As2Sb2S3Te3 (R-3m)

This crystal was built from Bi2Sb2S3Te3 (R-3m; itself made from Bi2Te3 by substitution) by replacing Bi by As.

Method
Structure relaxed by r2SCAN+D3(BJ) in our DFT code. Relaxed separately: the hybrid HSE06+D3(BJ) (our DFT code) and rVV10 (our DFT code).

Computing times, on virtual CPUs of a shared AMD EPYC server
Method | k-points | One run
r2SCAN+D3(BJ) (our DFT code) | 9×9×9 | 2 min on 2 CPUs
rVV10 (our DFT code) | 9×9×9 | 2 min on 1 CPU
r2SCAN+rVV10 (VASP) | 9×9×9 | not given
TM (VASP) | 9×9×9 | not given
HSE06+D3(BJ) (our DFT code) | 9×9×9 | 58 s on 16 CPUs
One run is the wall time to compute the 10-atom cell from scratch, at fixed geometry with those k-points, plus any analysis of its bands, orbitals and charges, which differs between methods.

A machine-learned potential finds that this structure, once disturbed, distorts and gains at least 60 meV per atom. The formation energy's elemental references include the S8 molecule. HSE06+D3(BJ) (our DFT code): In tests on layered crystals, this functional made a layer's own lattice about 1% too small, and put the layers about 3% too close.

Structure
The crystal is trigonal (R-3m). Its primitive cell in JSON:
{"lattice_angstrom": [[-3.4206, 0.0, -1.9749], [0.0, 0.0, -3.9498], [-1.1402, -18.9197, 1.9749]], "species": ["S", "S", "S", "Sb", "Sb", "Te", "Te", "Te", "As", "As"], "fractional": [[0.3817, 0.2365, 0.8548], [0.0, 0.0, 0.0], [0.6183, 0.7635, 0.1452], [0.2044, 0.5912, 0.3868], [0.7956, 0.4088, 0.6132], [0.0967, 0.8065, 0.7098], [0.9033, 0.1935, 0.2902], [0.5, 0.0, 0.5], [0.3064, 0.3873, 0.0809], [0.6936, 0.6127, 0.9191]]}

Properties
Method | Formation energy (eV/atom) | Volume per atom (Å³) | Highest TO phonon at Γ (cm⁻¹)
r2SCAN+D3(BJ) | −0.029 | 25.56 | 270
HSE06+D3(BJ) | −0.044 | 23.94 | n/a
rVV10 | −0.071 | 26.88 | 247

It has no band gap in r2SCAN+D3(BJ). It has none in HSE06+D3(BJ) either.

Stability
At 0 K, r2SCAN+D3(BJ) finds it unstable, with imaginary vibration at the zone centre (down to 146i cm⁻¹).